Relaxed structures: Mg2Pb

In Mg2Pb, every Mg atom was replaced by F, Ca or Zn. Each began in the structure of Mg2Pb, and the atoms and the lattice relaxed within its symmetry.

Mg2Pb (Fm-3m), relaxed in WC (SIESTA):
{"group": "Fm-3m", "cell": {"a": 6.869}, "sites": [["Mg", "8c", 0.25, 0.25, 0.25], ["Pb", "4a", 0, 0, 0]]}

F2Pb (Fm-3m), relaxed in WC (SIESTA):
{"group": "Fm-3m", "cell": {"a": 5.909}, "sites": [["F", "8c", 0.25, 0.25, 0.25], ["Pb", "4a", 0, 0, 0]]}

Ca2Pb (Fm-3m), relaxed in PBEsol (VASP):
{"group": "Fm-3m", "cell": {"a": 7.53}, "sites": [["Ca", "8c", 0.25, 0.25, 0.25], ["Pb", "4a", 0, 0, 0]]}

Ca2Pb (Fm-3m), relaxed in LDA (GPAW):
{"group": "Fm-3m", "cell": {"a": 7.418}, "sites": [["Ca", "8c", 0.25, 0.25, 0.25], ["Pb", "4a", 0, 0, 0]]}

Ca2Pb (Fm-3m), relaxed in WC (SIESTA):
{"group": "Fm-3m", "cell": {"a": 7.526}, "sites": [["Ca", "8c", 0.25, 0.25, 0.25], ["Pb", "4a", 0, 0, 0]]}

Zn2Pb (Fm-3m), unstable to distortion according to a learned potential, relaxed in LDA (GPAW):
{"group": "Fm-3m", "cell": {"a": 6.402}, "sites": [["Pb", "4a", 0, 0, 0], ["Zn", "8c", 0.25, 0.25, 0.25]]}

Zn2Pb (Fm-3m), unstable to distortion according to a learned potential, relaxed in WC (SIESTA):
{"group": "Fm-3m", "cell": {"a": 6.535}, "sites": [["Pb", "4a", 0, 0, 0], ["Zn", "8c", 0.25, 0.25, 0.25]]}
